Trigonal Bi4As2Te3 from first principles

This crystal was built from Bi4As2S3 (P-3m1) by replacing S by Te.

We optimised the atoms and lattice with plane-wave r2SCAN+D3(BJ) in our DFT code, keeping the symmetry. For comparison we relaxed it with rVV10 (our DFT code) and the machine-learned potential SevenNet-l3i5+D3(BJ).

Computing times, on virtual CPUs of a shared Intel Xeon server
Method | k-points | One run
r2SCAN+D3(BJ) (our DFT code) | 6×6×2 | 60 s on 1 CPU
r2SCAN+D3(BJ) (GPAW) | 6×6×2 | not given
rVV10 (our DFT code) | 6×6×2 | 37 s on 1 CPU
MS2 (GPAW) | 6×6×2 | not given
mTASK (VASP) | 6×6×2 | not given
HSE06+D3 (VASP) | 4×4×1 | not given
HISS (our DFT code) | 4×4×1 | 2.2 min on 1 CPU
SevenNet-l3i5+D3(BJ) | n/a | under 1 s on 1 CPU
One run is the wall time to compute the 9-atom cell from scratch, at fixed geometry with those k-points, plus any analysis of its bands, orbitals and charges, which differs between methods. Semilocal runs correct the energies, forces and stresses of HSE06+D3 (VASP) for a coarse k-mesh, and a single run's time leaves them out.

Spin-orbit coupling is left out of the properties listed below, though the crystal holds Bi and Te.

Property | Method and value
Band gap (eV) | r2SCAN+D3(BJ) gives 0.42, rVV10 gives 0.05
Formation energy (eV/atom) | r2SCAN+D3(BJ) gives −0.142, rVV10 gives −0.107, SevenNet-l3i5+D3(BJ) gives −0.132
Volume per atom (Å³) | r2SCAN+D3(BJ) gives 31.19, rVV10 gives 32.65, SevenNet-l3i5+D3(BJ) gives 30.23
Bulk modulus (GPa) | rVV10 gives 39, SevenNet-l3i5+D3(BJ) gives 46
Harmonic-mean electron mass (m_e) | r2SCAN+D3(BJ) gives 0.103
Harmonic-mean hole mass (m_e) | r2SCAN+D3(BJ) gives 0.12

In r2SCAN+D3(BJ) the gap is direct; the conduction edge is mainly Bi p. mTASK in the program VASP disagrees on the band gap, giving 0.79 eV.

At 0 K, rVV10 finds it unstable, with imaginary vibration at the zone centre (down to 26i cm⁻¹).

The crystal is trigonal (P-3m1). Its primitive cell in POSCAR format:
Bi4As2Te3
1.0
4.2943 0 0
-2.1471 3.719 0
0 0 17.5751
Te As Bi
3 2 4
Direct
0 0 0
0.3333 0.6667 0.4125
0.6667 0.3333 0.5875
0.3333 0.6667 0.7943
0.6667 0.3333 0.2057
0 0 0.3128
0 0 0.6872
0.3333 0.6667 0.1191
0.6667 0.3333 0.8809

Bi has 3 As at 2.91 to 3.11 and 3 Te at 3.04 to 3.24 Å.